Relaxed structures from a DFT study of interstitial Co in ZrO2 (Pca21)

They can include metastable forms and reference structures, such as a clean host or a free molecule. Learned potentials proposed many of the starting structures, and made any amorphous part.

A periodic cell (CoO64Zr32, charge +2, net moment 3 μB), relaxed in DD-RSH-CAM:
97
Lattice="10.5722 0 0 5.2861 -10.1442 0 5.2861 0 -10.1948" pbc="T T T"
Zr 13.387 -6.288 -10.173
Zr 18.679 -6.316 -10.163
Zr 8.094 -1.192 -10.183
Zr 13.394 -1.211 -10.187
O 14.691 -9.985 -8.901
O 20.066 -10.002 -8.905
O 17.337 -5.261 -8.904
O 12.032 -5.205 -8.915
O 9.381 -4.903 -8.932
O 14.68 -4.913 -8.924
O 11.991 -0.203 -8.939
O 6.81 -0.108 -8.943
O 16.521 -7.893 -8.478
O 11.346 -7.817 -8.49
O 6.043 -2.88 -8.464
O 8.701 -7.384 -8.35
O 13.943 -7.283 -8.421
O 11.3 -2.859 -8.429
O 8.659 -2.249 -8.447
O 13.961 -2.244 -8.443
Zr 10.456 -6.083 -7.666
Zr 18.031 -8.956 -7.618
Zr 13.097 -8.942 -7.611
Zr 15.683 -6.228 -7.635
Zr 7.762 -3.889 -7.649
Zr 13.059 -3.865 -7.63
Zr 5.119 -1.344 -7.612
Zr 10.356 -1.242 -7.636
Co 10.06 -8.763 -7.434
O 11.449 -10.036 -6.487
O 8.87 -10.046 -6.442
O 6.467 -5.191 -6.362
O 11.76 -5.187 -6.36
O 9.116 -4.945 -6.379
O 14.397 -4.914 -6.363
O 11.557 -0.084 -6.371
O 14.247 -10.065 -6.333
O 9.901 -7.376 -5.966
O 7.125 -2.746 -5.965
O 17.689 -7.872 -5.874
O 15.105 -7.318 -5.911
O 12.453 -2.804 -5.907
O 4.525 -2.26 -5.883
O 9.811 -2.283 -5.871
O 12.51 -7.883 -5.826
Zr 8.099 -6.284 -5.104
Zr 13.406 -6.271 -5.072
Zr 5.448 -3.893 -5.075
Zr 10.757 -3.873 -5.055
Zr 13.357 -1.215 -5.072
Zr 15.956 -8.912 -5.01
Zr 8.124 -1.278 -5.011
Zr 10.79 -8.854 -4.834
O 9.439 -10.037 -3.812
O 14.724 -10.038 -3.767
O 6.796 -5.247 -3.826
O 12.068 -5.231 -3.804
O 9.41 -4.94 -3.819
O 14.726 -4.937 -3.802
O 6.81 -0.115 -3.849
O 12.076 -0.144 -3.833
O 8.802 -7.394 -3.453
O 14.042 -7.353 -3.353
O 6.101 -2.833 -3.368
O 6.089 -7.91 -3.305
O 11.367 -2.847 -3.339
O 3.43 -2.27 -3.343
O 8.732 -2.284 -3.32
O 11.424 -7.881 -3.199
Zr 7.823 -8.962 -2.568
Zr 13.147 -8.961 -2.49
Zr 5.156 -6.277 -2.518
Zr 10.434 -6.227 -2.507
Zr 7.794 -3.913 -2.529
Zr 13.104 -3.895 -2.519
Zr 5.157 -1.24 -2.533
Zr 10.47 -1.238 -2.519
O 9.145 -10 -1.272
O 11.785 -5.254 -1.254
O 6.493 -5.223 -1.268
O 3.841 -4.959 -1.258
O 9.133 -4.943 -1.273
O 1.239 -0.18 -1.302
O 6.509 -0.177 -1.301
O 14.457 -10.014 -1.239
O 7.215 -7.919 -0.822
O 4.557 -7.337 -0.789
O 9.826 -7.32 -0.807
O 1.915 -2.849 -0.79
O 7.201 -2.837 -0.79
O 9.848 -2.258 -0.782
O 4.557 -2.244 -0.803
O 12.515 -7.965 -0.722
Zr 5.51 -8.987 -0.087
Zr 10.713 -8.989 -0.048
Zr 5.46 -3.866 -0.012
Zr 10.754 -3.904 -0.01

A periodic cell (CoO64Zr32, charge +1, net moment 2 μB), relaxed in DD-RSH-CAM:
97
Lattice="10.5722 0 0 5.2861 -10.1442 0 5.2861 0 -10.1948" pbc="T T T"
Zr 10.721 -8.93 -10.162
Zr 18.678 -6.23 -10.176
Zr 13.339 -6.132 -10.187
Zr 10.736 -3.865 -10.168
Zr 16.029 -3.879 -10.185
Zr 8.113 -1.298 -10.153
Zr 13.426 -1.215 -10.171
Zr 16.25 -8.95 -10.135
Co 13.754 -8.73 -9.958
O 12.248 -10.127 -8.969
O 14.882 -10.072 -8.957
O 20.085 -10.028 -8.883
O 12.031 -5.19 -8.892
O 17.323 -5.197 -8.898
O 9.396 -4.908 -8.9
O 14.682 -4.908 -8.907
O 12.198 -0.099 -8.893
O 6.077 -2.775 -8.468
O 11.288 -7.879 -8.377
O 16.648 -7.883 -8.391
O 8.676 -7.294 -8.428
O 13.913 -7.299 -8.421
O 11.341 -2.812 -8.431
O 8.7 -2.26 -8.409
O 13.981 -2.247 -8.398
Zr 18.401 -8.916 -7.57
Zr 10.399 -6.254 -7.611
Zr 15.696 -6.26 -7.631
Zr 7.773 -3.884 -7.614
Zr 13.053 -3.862 -7.604
Zr 5.125 -1.231 -7.583
Zr 10.444 -1.211 -7.602
Zr 13.011 -8.879 -7.447
O 14.376 -10.009 -6.35
O 6.444 -5.227 -6.352
O 14.395 -4.912 -6.351
O 6.428 -0.123 -6.362
O 11.741 -0.141 -6.362
O 9.094 -10.009 -6.326
O 11.74 -5.218 -6.343
O 9.087 -4.918 -6.339
O 9.79 -7.321 -5.875
O 15.061 -7.336 -5.922
O 7.158 -2.827 -5.882
O 12.453 -2.837 -5.869
O 4.526 -2.247 -5.866
O 9.818 -2.241 -5.856
O 7.169 -7.912 -5.838
O 12.412 -7.882 -5.77
Zr 15.993 -8.951 -5.099
Zr 8.079 -6.264 -5.055
Zr 13.375 -6.229 -5.055
Zr 5.439 -3.885 -5.065
Zr 10.71 -3.886 -5.055
Zr 8.079 -1.212 -5.067
Zr 13.354 -1.211 -5.07
Zr 10.68 -8.947 -5.037
O 9.359 -10.001 -3.799
O 14.659 -9.984 -3.805
O 6.743 -5.217 -3.797
O 12.029 -5.233 -3.798
O 9.391 -4.94 -3.793
O 14.677 -4.93 -3.807
O 6.729 -0.16 -3.82
O 12.003 -0.172 -3.827
O 6.003 -7.912 -3.355
O 11.289 -7.942 -3.267
O 8.669 -7.322 -3.321
O 13.958 -7.3 -3.324
O 6.024 -2.833 -3.317
O 11.307 -2.844 -3.315
O 3.383 -2.251 -3.333
O 8.665 -2.228 -3.324
Zr 7.723 -8.972 -2.585
Zr 13.076 -8.967 -2.561
Zr 5.127 -6.278 -2.517
Zr 10.399 -6.298 -2.503
Zr 7.764 -3.859 -2.534
Zr 13.049 -3.89 -2.542
Zr 5.114 -1.194 -2.527
Zr 10.418 -1.182 -2.529
O 9.028 -10.049 -1.29
O 6.464 -5.194 -1.255
O 3.824 -4.907 -1.264
O 9.121 -4.903 -1.264
O 6.504 -0.186 -1.267
O 1.132 -0.11 -1.28
O 14.393 -9.976 -1.246
O 11.744 -5.246 -1.25
O 7.121 -7.788 -0.872
O 12.538 -7.888 -0.795
O 4.554 -7.275 -0.759
O 12.472 -2.865 -0.795
O 7.214 -2.85 -0.757
O 4.559 -2.248 -0.785
O 9.853 -2.231 -0.776
O 9.81 -7.346 -0.711

A periodic cell (CoO64Zr32, charge -1), relaxed in DD-RSH-CAM:
97
Lattice="10.5722 0 0 5.2861 -10.1442 0 5.2861 0 -10.1948" pbc="T T T"
Zr 18.684 -6.288 -10.171
Zr 10.733 -3.893 -10.15
Zr 16.022 -3.904 -10.182
Zr 13.342 -6.321 -10.136
O 14.69 -10.049 -8.984
O 19.985 -10.033 -9.035
O 6.756 -0.196 -8.981
O 17.332 -5.273 -8.908
O 12.074 -5.178 -8.895
O 9.397 -4.964 -8.907
O 14.694 -4.922 -8.899
O 12.004 -0.188 -8.935
O 11.365 -7.776 -8.723
O 16.545 -7.935 -8.415
O 13.926 -7.299 -8.372
O 6.051 -2.878 -8.426
O 11.31 -2.849 -8.392
O 8.68 -2.261 -8.433
O 13.97 -2.22 -8.424
O 8.691 -7.342 -8.327
Co 10.184 -8.742 -7.673
Zr 5.193 -1.181 -7.662
Zr 10.384 -1.191 -7.657
Zr 12.878 -8.958 -7.572
Zr 18.176 -8.951 -7.64
Zr 15.668 -6.266 -7.624
Zr 7.772 -3.906 -7.639
Zr 13.078 -3.854 -7.636
Zr 10.43 -6.254 -7.503
O 9.173 -9.893 -6.471
O 14.438 -9.968 -6.399
O 6.478 -5.249 -6.368
O 9.138 -4.876 -6.361
O 14.425 -4.888 -6.358
O 11.768 -0.169 -6.391
O 11.802 -5.215 -6.334
O 6.623 -0.385 -6.287
O 7.192 -7.933 -5.856
O 4.569 -2.201 -5.87
O 9.859 -2.22 -5.853
O 12.565 -7.924 -5.773
O 15.156 -7.258 -5.832
O 7.236 -2.932 -5.834
O 12.499 -2.838 -5.846
O 9.874 -7.096 -5.601
Zr 10.799 -8.923 -5.157
Zr 15.989 -8.964 -5.102
Zr 8.089 -6.249 -5.063
Zr 13.409 -6.23 -5.059
Zr 5.479 -3.868 -5.094
Zr 10.742 -3.881 -5.069
Zr 8.119 -1.202 -5.098
Zr 13.411 -1.187 -5.114
O 9.385 -9.991 -3.883
O 12.03 -0.171 -3.878
O 14.678 -10.007 -3.847
O 6.735 -5.228 -3.788
O 12.043 -5.22 -3.8
O 9.374 -4.878 -3.783
O 14.69 -4.909 -3.807
O 6.755 -0.136 -3.803
O 5.999 -7.949 -3.326
O 11.313 -7.905 -3.251
O 8.623 -7.273 -3.271
O 13.954 -7.287 -3.311
O 11.309 -2.865 -3.309
O 6.024 -2.84 -3.322
O 3.367 -2.219 -3.339
O 8.658 -2.239 -3.287
Zr 7.783 -8.976 -2.609
Zr 5.138 -1.18 -2.581
Zr 10.398 -1.222 -2.574
Zr 13.039 -8.934 -2.54
Zr 5.129 -6.278 -2.54
Zr 10.385 -6.274 -2.532
Zr 7.769 -3.895 -2.509
Zr 13.064 -3.881 -2.526
O 9.127 -10 -1.323
O 14.407 -10.022 -1.333
O 11.74 -5.246 -1.263
O 3.809 -4.945 -1.26
O 1.215 -0.205 -1.344
O 6.469 -0.172 -1.281
O 6.433 -5.244 -1.239
O 9.075 -4.949 -1.233
O 7.212 -7.947 -0.866
O 4.521 -7.345 -0.823
O 1.921 -2.876 -0.765
O 4.566 -2.252 -0.799
O 9.848 -2.254 -0.784
O 12.495 -7.955 -0.715
O 9.834 -7.31 -0.742
O 7.201 -2.864 -0.746
Zr 5.486 -8.994 -0.142
Zr 10.704 -8.984 -0.023
Zr 2.835 -1.211 -0.02
Zr 8.106 -1.202 -0.011

A periodic cell (CoO64Zr32, charge +2, atomic moments summing to 1 μB), relaxed in r2SCAN:
97
Lattice="10.5722 0 0 5.2861 -10.1442 0 5.2861 0 -10.1948" pbc="T T T"
O 9.333 -4.847 -8.954
O 14.643 -9.957 -8.913
O 17.287 -5.289 -8.927
O 12.009 -5.226 -8.948
O 14.638 -4.866 -8.939
O 11.957 -0.23 -8.94
O 6.735 -0.148 -8.918
O 20.027 -9.869 -8.837
O 16.493 -7.933 -8.428
O 11.302 -7.845 -8.447
O 13.897 -7.247 -8.388
O 6.01 -2.915 -8.41
O 11.279 -2.902 -8.383
O 8.618 -2.19 -8.367
O 13.934 -2.151 -8.377
O 8.657 -7.286 -8.315
Zr 15.672 -6.219 -7.66
Zr 10.455 -6.061 -7.699
Zr 7.762 -3.904 -7.665
Zr 13.071 -3.861 -7.661
Zr 10.38 -1.223 -7.658
Zr 13.106 -8.961 -7.63
Zr 18.072 -8.963 -7.649
Zr 5.174 -1.281 -7.634
Co 9.939 -8.653 -7.447
O 14.404 -9.98 -6.35
O 9.09 -9.919 -6.379
O 6.507 -5.257 -6.385
O 11.81 -5.231 -6.377
O 9.165 -4.91 -6.384
O 14.439 -4.877 -6.381
O 6.461 -0.164 -6.356
O 11.718 -0.183 -6.36
O 9.95 -7.378 -6.002
O 15.149 -7.27 -5.855
O 7.2 -2.874 -5.859
O 12.544 -7.969 -5.802
O 7.167 -7.945 -5.834
O 12.506 -2.862 -5.84
O 4.575 -2.193 -5.841
O 9.851 -2.215 -5.828
Zr 15.976 -8.958 -5.059
Zr 8.084 -6.272 -5.135
Zr 13.397 -6.269 -5.104
Zr 5.448 -3.904 -5.107
Zr 10.751 -3.876 -5.085
Zr 8.096 -1.215 -5.092
Zr 13.372 -1.193 -5.096
Zr 10.812 -8.983 -4.952
O 6.735 -5.294 -3.853
O 9.361 -4.918 -3.851
O 9.386 -10.011 -3.808
O 14.659 -9.989 -3.785
O 12.01 -5.276 -3.829
O 14.661 -4.909 -3.829
O 6.755 -0.2 -3.794
O 12.019 -0.196 -3.829
O 8.719 -7.332 -3.406
O 6.022 -7.974 -3.258
O 13.963 -7.293 -3.292
O 6.014 -2.911 -3.291
O 11.298 -2.907 -3.274
O 3.366 -2.222 -3.302
O 8.663 -2.224 -3.288
O 11.342 -7.956 -3.227
Zr 7.802 -8.977 -2.584
Zr 5.14 -6.269 -2.56
Zr 10.425 -6.248 -2.562
Zr 7.787 -3.917 -2.586
Zr 13.082 -3.912 -2.56
Zr 13.106 -8.973 -2.51
Zr 5.142 -1.229 -2.542
Zr 10.429 -1.223 -2.547
O 9.154 -9.973 -1.277
O 6.529 -5.264 -1.293
O 11.821 -5.295 -1.282
O 3.882 -4.907 -1.283
O 9.172 -4.894 -1.3
O 1.251 -0.216 -1.295
O 6.519 -0.206 -1.279
O 14.462 -9.981 -1.225
O 7.237 -7.954 -0.769
O 9.848 -7.278 -0.777
O 7.227 -2.875 -0.757
O 12.517 -7.988 -0.69
O 4.574 -7.283 -0.743
O 1.946 -2.899 -0.738
O 4.578 -2.195 -0.73
O 9.871 -2.203 -0.717
Zr 5.506 -8.976 -0.097
Zr 10.704 -8.989 -0.056
Zr 8.106 -6.257 -0.025
Zr 13.384 -6.282 -0.016
Zr 5.461 -3.885 -0.049
Zr 10.758 -3.917 -0.043
Zr 2.799 -1.191 -0.002
Zr 8.085 -1.224 -0.012
